Relaxed structures: Ti2Ta5Nb

One point defect at a time was put into Ti2Ta5Nb: Nb-on-Ti antisite; Ta-on-Nb antisite. The perfect cell has 32 atoms. Its lattice was held, and the atoms relaxed.

A neutral Nb-on-Ti antisite in Ti2Ta5Nb (I4/mmm), 32-atom cell, relaxed in r2SCAN:
{"group": "Fmmm", "cell": {"a": 13.079, "b": 13.181, "c": 13.181}, "sites": [["Nb", "4b", 0, 0, 0.5], ["Nb", "8d", 0.25, 0, 0.25], ["Nb", "8h", 0, 0.2479, 0], ["Ta", "8e", 0.25, 0.25, 0], ["Ta", "8i", 0, 0, 0.2469], ["Ta", "32p", 0.1242, 0.1241, 0.3755], ["Ta", "32p", 0.1252, 0.1255, 0.1249], ["Ti", "4a", 0, 0, 0], ["Ti", "8c", 0, 0.25, 0.25], ["Ti", "8f", 0.25, 0.25, 0.25], ["Ti", "8g", 0.2474, 0, 0]]}

A neutral Nb-on-Ti antisite in Ti2Ta5Nb (I4/mmm), 32-atom cell, relaxed in PBEsol:
{"group": "Fmmm", "cell": {"a": 12.982, "b": 13.056, "c": 13.056}, "sites": [["Nb", "4b", 0, 0, 0.5], ["Nb", "8d", 0.25, 0, 0.25], ["Nb", "8h", 0, 0.2479, 0], ["Ta", "8e", 0.25, 0.25, 0], ["Ta", "8i", 0, 0, 0.2475], ["Ta", "32p", 0.1245, 0.1245, 0.3754], ["Ta", "32p", 0.1251, 0.1253, 0.125], ["Ti", "4a", 0, 0, 0], ["Ti", "8c", 0, 0.25, 0.25], ["Ti", "8f", 0.25, 0.25, 0.25], ["Ti", "8g", 0.2475, 0, 0]]}

A neutral Ta-on-Nb antisite in Ti2Ta5Nb (I4/mmm), 32-atom cell, relaxed in r2SCAN:
{"group": "I4/mmm", "cell": {"a": 9.32, "c": 13.079}, "sites": [["Nb", "2a", 0, 0, 0], ["Nb", "4d", 0, 0.5, 0.25], ["Ta", "2b", 0, 0, 0.5], ["Ta", "4c", 0, 0.5, 0], ["Ta", "4e", 0, 0, 0.2514], ["Ta", "16n", 0, 0.2494, 0.1245], ["Ta", "16n", 0, 0.2513, 0.3743], ["Ti", "8f", 0.25, 0.25, 0.25], ["Ti", "8h", 0.2475, 0.2475, 0.5]]}

A neutral Ta-on-Nb antisite in Ti2Ta5Nb (I4/mmm), 32-atom cell, relaxed in PBEsol:
{"group": "I4/mmm", "cell": {"a": 9.232, "c": 12.982}, "sites": [["Nb", "2a", 0, 0, 0], ["Nb", "4d", 0, 0.5, 0.25], ["Ta", "2b", 0, 0, 0.5], ["Ta", "4c", 0, 0.5, 0], ["Ta", "4e", 0, 0, 0.251], ["Ta", "16n", 0, 0.2496, 0.1246], ["Ta", "16n", 0, 0.251, 0.3744], ["Ti", "8f", 0.25, 0.25, 0.25], ["Ti", "8h", 0.248, 0.248, 0.5]]}
